Relaxed structures: La2O2S

Hydrostatic pressure was applied to La2O2S. The atoms and the lattice relaxed at each pressure.

La2O2S (P-3m1), relaxed in rSCAN (VASP):
{"group": "P-3m1", "cell": {"a": 4.049, "c": 6.947}, "sites": [["La", "2d", "1/3", "2/3", 0.2195], ["O", "2d", "1/3", "2/3", 0.8722], ["S", "1b", 0, 0, 0.5]]}

La2O2S (P-3m1), relaxed in PBEsol+D3 (SIESTA):
{"group": "P-3m1", "cell": {"a": 4.013, "c": 6.845}, "sites": [["La", "2d", "1/3", "2/3", 0.2215], ["O", "2d", "1/3", "2/3", 0.8708], ["S", "1b", 0, 0, 0.5]]}

La2O2S (P-3m1), at 4 GPa, relaxed in LDA (GPAW):
{"group": "P-3m1", "cell": {"a": 3.951, "c": 6.742}, "sites": [["La", "2d", "1/3", "2/3", 0.2222], ["O", "2d", "1/3", "2/3", 0.8703], ["S", "1b", 0, 0, 0.5]]}

La2O2S (P-3m1), at 8 GPa, relaxed in LDA (GPAW):
{"group": "P-3m1", "cell": {"a": 3.918, "c": 6.666}, "sites": [["La", "2d", "1/3", "2/3", 0.2235], ["O", "2d", "1/3", "2/3", 0.8695], ["S", "1b", 0, 0, 0.5]]}

La2O2S (P-3m1), at 16 GPa, relaxed in PBEsol (VASP):
{"group": "P-3m1", "cell": {"a": 3.879, "c": 6.564}, "sites": [["La", "2d", "1/3", "2/3", 0.2255], ["O", "2d", "1/3", "2/3", 0.868], ["S", "1b", 0, 0, 0.5]]}

La2O2S (P-3m1), at 16 GPa, relaxed in LDA (GPAW):
{"group": "P-3m1", "cell": {"a": 3.863, "c": 6.533}, "sites": [["La", "2d", "1/3", "2/3", 0.2256], ["O", "2d", "1/3", "2/3", 0.8681], ["S", "1b", 0, 0, 0.5]]}

La2O2S (P-3m1), at 16 GPa, relaxed in rSCAN (VASP):
{"group": "P-3m1", "cell": {"a": 3.906, "c": 6.642}, "sites": [["La", "2d", "1/3", "2/3", 0.2245], ["O", "2d", "1/3", "2/3", 0.8687], ["S", "1b", 0, 0, 0.5]]}

La2O2S (P-3m1), at 16 GPa, relaxed in PBEsol+D3 (SIESTA):
{"group": "P-3m1", "cell": {"a": 3.881, "c": 6.533}, "sites": [["La", "2d", "1/3", "2/3", 0.2265], ["O", "2d", "1/3", "2/3", 0.8674], ["S", "1b", 0, 0, 0.5]]}
